Relaxed structures: Pd

Shear strain was applied to pure Pd between [110] and [001]. The strain is the decrease of the right angle between them, in hundredths of a radian. Only the atoms relaxed in the strained cells.

Pd (Fm-3m), +1.12% shear strain between [110] and [001], relaxed in PBEsol (our DFT code):
{"group": "C2/m", "cell": {"a": 4.722, "b": 2.741, "c": 2.741, "beta": 124.84}, "sites": [["Pd", "2a", 0, 0, 0]]}

Pd (Fm-3m), +1.12% shear strain between [110] and [001], relaxed in AM05 (VASP):
{"group": "C2/m", "cell": {"a": 4.714, "b": 2.736, "c": 2.736, "beta": 124.84}, "sites": [["Pd", "2a", 0, 0, 0]]}

Pd (Fm-3m), +1.12% shear strain between [110] and [001], relaxed in r2SCAN (our DFT code):
{"group": "C2/m", "cell": {"a": 4.762, "b": 2.764, "c": 2.764, "beta": 124.84}, "sites": [["Pd", "2a", 0, 0, 0]]}

Pd (Fm-3m), +1.12% shear strain between [110] and [001], relaxed in LDA (SIESTA):
{"group": "C2/m", "cell": {"a": 4.669, "b": 2.71, "c": 2.71, "beta": 124.84}, "sites": [["Pd", "2a", 0, 0, 0]]}

Pd (Fm-3m), +2.25% shear strain between [110] and [001], relaxed in PBEsol (our DFT code):
{"group": "C2/m", "cell": {"a": 4.697, "b": 2.741, "c": 2.741, "beta": 124.4}, "sites": [["Pd", "2a", 0, 0, 0]]}

Pd (Fm-3m), +2.25% shear strain between [110] and [001], relaxed in AM05 (VASP):
{"group": "C2/m", "cell": {"a": 4.689, "b": 2.736, "c": 2.736, "beta": 124.4}, "sites": [["Pd", "2a", 0, 0, 0]]}

Pd (Fm-3m), +2.25% shear strain between [110] and [001], relaxed in r2SCAN (our DFT code):
{"group": "C2/m", "cell": {"a": 4.736, "b": 2.764, "c": 2.764, "beta": 124.4}, "sites": [["Pd", "2a", 0, 0, 0]]}

Pd (Fm-3m), +2.25% shear strain between [110] and [001], relaxed in LDA (SIESTA):
{"group": "C2/m", "cell": {"a": 4.644, "b": 2.71, "c": 2.71, "beta": 124.4}, "sites": [["Pd", "2a", 0, 0, 0]]}

Pd (Fm-3m), +3.38% shear strain between [110] and [001], relaxed in PBEsol (our DFT code):
{"group": "C2/m", "cell": {"a": 4.672, "b": 2.741, "c": 2.741, "beta": 123.97}, "sites": [["Pd", "2a", 0, 0, 0]]}

Pd (Fm-3m), +3.38% shear strain between [110] and [001], relaxed in AM05 (VASP):
{"group": "C2/m", "cell": {"a": 4.663, "b": 2.736, "c": 2.736, "beta": 123.97}, "sites": [["Pd", "2a", 0, 0, 0]]}

Pd (Fm-3m), +3.38% shear strain between [110] and [001], relaxed in r2SCAN (our DFT code):
{"group": "C2/m", "cell": {"a": 4.711, "b": 2.764, "c": 2.764, "beta": 123.97}, "sites": [["Pd", "2a", 0, 0, 0]]}

Pd (Fm-3m), +3.38% shear strain between [110] and [001], relaxed in LDA (SIESTA):
{"group": "C2/m", "cell": {"a": 4.619, "b": 2.71, "c": 2.71, "beta": 123.97}, "sites": [["Pd", "2a", 0, 0, 0]]}
